Relaxed structures: Pb7SnS6Se2

One point defect at a time was put into Pb7SnS6Se2: Se vacancy; Pb vacancy (site 5 of 5). The perfect cell has 32 atoms. Its lattice was held, and the atoms relaxed.

Pb7SnS6Se2 (P2/m), relaxed in r2SCAN+SOC:
{"group": "P2/m", "cell": {"a": 7.338, "b": 4.237, "c": 14.058, "beta": 100.03}, "sites": [["Pb", "1c", 0, 0, 0.5], ["Pb", "1d", 0.5, 0, 0], ["Pb", "1h", 0.5, 0.5, 0.5], ["Pb", "2m", 0.2524, 0, 0.2422], ["Pb", "2n", 0.2572, 0.5, 0.7548], ["S", "2m", 0.1212, 0, 0.8802], ["S", "2m", 0.3746, 0, 0.627], ["S", "2n", 0.3664, 0.5, 0.1184], ["Se", "2n", 0.1224, 0.5, 0.3702], ["Sn", "1b", 0, 0.5, 0]]}

A neutral Se vacancy in Pb7SnS6Se2 (P2/m), 32-atom cell, relaxed in r2SCAN:
31
Lattice="0 8.4931 0 7.3592 -4.2466 -0.002 -4.9023 0 -13.879" pbc="T T T"
Pb -1.185 -0.022 -13.838
Pb -1.185 4.268 -13.838
Sn 2.215 2.123 -13.75
S -2.521 2.123 -12.284
S 1.187 0.154 -12.195
S 1.187 4.092 -12.195
S -2.342 6.37 -11.941
Pb -0.013 2.123 -10.463
Pb -3.615 0.037 -10.386
Pb -3.615 4.21 -10.386
Pb -0.067 6.37 -10.345
Se 2.425 2.123 -8.751
S -1.288 -0.105 -8.726
S -1.288 4.351 -8.726
Pb 4.701 -2.123 -7.018
Pb 1.372 -0.147 -6.969
Pb 1.372 4.394 -6.969
Pb -2.414 6.37 -6.967
S 3.632 -0.126 -5.262
S 3.632 4.373 -5.262
Se 0.04 2.123 -5.206
Se -0.016 6.37 -5.187
Pb 2.414 2.123 -3.459
Pb 2.549 -2.123 -3.431
Pb -1.191 0.058 -3.392
Pb -1.191 4.189 -3.392
S 1.187 0.173 -1.753
S 1.187 4.074 -1.753
S 4.884 -2.123 -1.748
S 5.002 2.123 -1.525
Sn 0.188 2.123 -0.108

A neutral Se vacancy in Pb7SnS6Se2 (P2/m), 32-atom cell, relaxed in PBEsol:
31
Lattice="0 8.3907 0 7.2684 -4.1953 -0.0038 -4.8383 0 -13.6946" pbc="T T T"
Pb -1.22 -0.012 -13.663
Pb -1.22 4.208 -13.663
Sn 2.353 2.098 -13.645
S 1.267 0.028 -12.065
S -2.463 2.098 -12.064
S 1.267 4.167 -12.065
S -2.413 6.293 -11.858
Pb -3.619 0.066 -10.294
Pb -0.047 2.098 -10.324
Pb -3.619 4.129 -10.294
Pb -0.021 6.293 -10.255
S -1.195 -0.02 -8.61
Se 2.418 2.098 -8.627
S -1.195 4.215 -8.61
Pb 4.75 -2.098 -6.885
Pb 1.285 -0.098 -6.91
Pb 1.285 4.293 -6.91
Pb 4.845 2.098 -6.842
Se 0.027 2.098 -5.257
S 3.638 -0.029 -5.159
S 3.638 4.224 -5.159
Se 0.01 6.293 -5.079
Pb 2.42 2.098 -3.365
Pb 2.46 -2.098 -3.336
Pb 6.034 -0.022 -3.342
Pb 6.034 4.217 -3.342
S 1.194 0.034 -1.688
S 1.194 4.161 -1.688
S 4.877 -2.098 -1.632
S 4.905 2.098 -1.611
Sn 0.003 2.098 -0.001

A neutral Se vacancy in Pb7SnS6Se2 (P2/m), 32-atom cell, relaxed in r2SCAN+SOC:
31
Lattice="0 8.4733 0 7.3383 -4.2367 -0.0005 -4.8912 0 -13.8426" pbc="T T T"
Pb -1.173 -0.005 -13.801
Pb -1.173 4.242 -13.801
Sn 2.231 2.118 -13.737
S -2.513 2.118 -12.277
S 1.192 0.157 -12.211
S 1.192 4.08 -12.211
S -2.363 6.355 -11.853
Pb -3.589 0.026 -10.356
Pb -0.001 2.118 -10.442
Pb -3.589 4.211 -10.356
Pb -0.07 6.355 -10.287
S -1.278 -0.105 -8.715
Se 2.412 2.118 -8.738
S -1.278 4.342 -8.715
Pb 4.686 -2.118 -6.956
Pb 1.364 -0.134 -6.93
Pb 1.364 4.371 -6.93
Pb -2.404 6.355 -6.931
Se 0.026 2.118 -5.288
S 3.623 -0.12 -5.232
S 3.623 4.357 -5.232
Se -0.026 6.355 -5.159
Pb 2.545 -2.118 -3.396
Pb -1.189 0.055 -3.375
Pb 2.382 2.118 -3.433
Pb -1.189 4.182 -3.375
S 1.164 0.172 -1.753
S 1.164 4.065 -1.753
S 4.883 -2.118 -1.732
S 4.974 2.118 -1.555
Sn 0.157 2.118 -0.08

A neutral Pb vacancy (site 5 of 5) in Pb7SnS6Se2 (P2/m), 32-atom cell, relaxed in r2SCAN:
{"group": "C2/m", "cell": {"a": 14.718, "b": 8.493, "c": 14.719, "beta": 109.44}, "sites": [["Pb", "2b", 0, 0.5, 0], ["Pb", "2c", 0, 0, 0.5], ["Pb", "2d", 0, 0.5, 0.5], ["Pb", "4f", 0.25, 0.25, 0.5], ["Pb", "4i", 0.2407, 0, 0.2335], ["Pb", "4i", 0.2443, 0.5, 0.2348], ["Pb", "8j", 0.0015, 0.2455, 0.2416], ["S", "4i", 0.1195, 0.5, 0.3712], ["S", "4i", 0.1211, 0, 0.3696], ["S", "4i", 0.1352, 0.5, 0.8862], ["S", "4i", 0.1398, 0, 0.8864], ["S", "8j", 0.132, 0.2542, 0.1148], ["Se", "8j", 0.124, 0.2522, 0.6307], ["Sn", "4e", 0.25, 0.25, 0]]}

A neutral Pb vacancy (site 5 of 5) in Pb7SnS6Se2 (P2/m), 32-atom cell, relaxed in PBEsol:
{"group": "C2/m", "cell": {"a": 14.537, "b": 8.391, "c": 14.524, "beta": 109.43}, "sites": [["Pb", "2b", 0, 0.5, 0], ["Pb", "2c", 0, 0, 0.5], ["Pb", "2d", 0, 0.5, 0.5], ["Pb", "4f", 0.25, 0.25, 0.5], ["Pb", "4i", 0.2409, 0, 0.2361], ["Pb", "4i", 0.2445, 0.5, 0.2387], ["Pb", "8j", 0.0007, 0.2453, 0.2387], ["S", "4i", 0.1207, 0.5, 0.3725], ["S", "4i", 0.1229, 0, 0.3706], ["S", "4i", 0.1314, 0.5, 0.8828], ["S", "4i", 0.1358, 0, 0.8817], ["S", "8j", 0.1299, 0.2553, 0.1177], ["Se", "8j", 0.1243, 0.2532, 0.6299], ["Sn", "4e", 0.25, 0.25, 0]]}

A neutral Pb vacancy (site 5 of 5) in Pb7SnS6Se2 (P2/m), 32-atom cell, relaxed in r2SCAN+SOC:
{"group": "C2/m", "cell": {"a": 14.677, "b": 8.473, "c": 14.681, "beta": 109.46}, "sites": [["Pb", "2b", 0, 0.5, 0], ["Pb", "2c", 0, 0, 0.5], ["Pb", "2d", 0, 0.5, 0.5], ["Pb", "4f", 0.25, 0.25, 0.5], ["Pb", "4i", 0.2397, 0, 0.232], ["Pb", "4i", 0.2441, 0.5, 0.2322], ["Pb", "8j", 0.002, 0.2469, 0.2446], ["S", "4i", 0.1193, 0.5, 0.3714], ["S", "4i", 0.1211, 0, 0.3702], ["S", "4i", 0.1365, 0.5, 0.887], ["S", "4i", 0.1411, 0, 0.8882], ["S", "8j", 0.1322, 0.2535, 0.1131], ["Se", "8j", 0.1242, 0.2521, 0.6309], ["Sn", "4e", 0.25, 0.25, 0]]}
